Relaxed structures: RuFeAl2

Hydrostatic pressure was applied to RuFeAl2. The atoms and the lattice relaxed at each pressure.

RuFeAl2 (P4/mmm), spin-polarized, unstable to distortion according to a learned potential, relaxed in PBE (GPAW):
{"group": "P4/mmm", "cell": {"a": 2.957, "c": 5.883}, "sites": [["Al", "2g", 0, 0, 0.2432], ["Fe", "1c", 0.5, 0.5, 0], ["Ru", "1d", 0.5, 0.5, 0.5]]}

RuFeAl2 (P4/mmm), at 2 GPa, spin-polarized, relaxed in PBE (GPAW):
{"group": "P4/mmm", "cell": {"a": 2.945, "c": 5.864}, "sites": [["Al", "2g", 0, 0, 0.2426], ["Fe", "1c", 0.5, 0.5, 0], ["Ru", "1d", 0.5, 0.5, 0.5]]}

RuFeAl2 (P4/mmm), at 4 GPa, spin-polarized, relaxed in PBE (GPAW):
{"group": "P4/mmm", "cell": {"a": 2.934, "c": 5.846}, "sites": [["Al", "2g", 0, 0, 0.242], ["Fe", "1c", 0.5, 0.5, 0], ["Ru", "1d", 0.5, 0.5, 0.5]]}

RuFeAl2 (P4/mmm), at 6 GPa, spin-polarized, relaxed in PBE (GPAW):
{"group": "P4/mmm", "cell": {"a": 2.924, "c": 5.828}, "sites": [["Al", "2g", 0, 0, 0.2414], ["Fe", "1c", 0.5, 0.5, 0], ["Ru", "1d", 0.5, 0.5, 0.5]]}
